Relaxed structures: Ga2AlN3

In Ga2AlN3, every Ga atom was replaced by B, Sc or In. Each began in the structure of Ga2AlN3, and the atoms and the lattice relaxed within its symmetry.

B2AlN3 (I-4m2), relaxed in PBE (VASP):
{"group": "I-4m2", "cell": {"a": 2.722, "c": 11.966}, "sites": [["Al", "2a", 0, 0, 0], ["B", "4e", 0, 0, 0.3243], ["N", "2c", 0, 0.5, 0.25], ["N", "4f", 0, 0.5, 0.6028]]}

In2AlN3 (I-4m2), held on the lattice of Ga2AlN3, relaxed in PBE (VASP):
{"group": "I-4m2", "cell": {"a": 3.185, "c": 13.469}, "sites": [["Al", "2a", 0, 0, 0], ["In", "4e", 0, 0, 0.3428], ["N", "2c", 0, 0.5, 0.25], ["N", "4f", 0, 0.5, 0.5637]]}
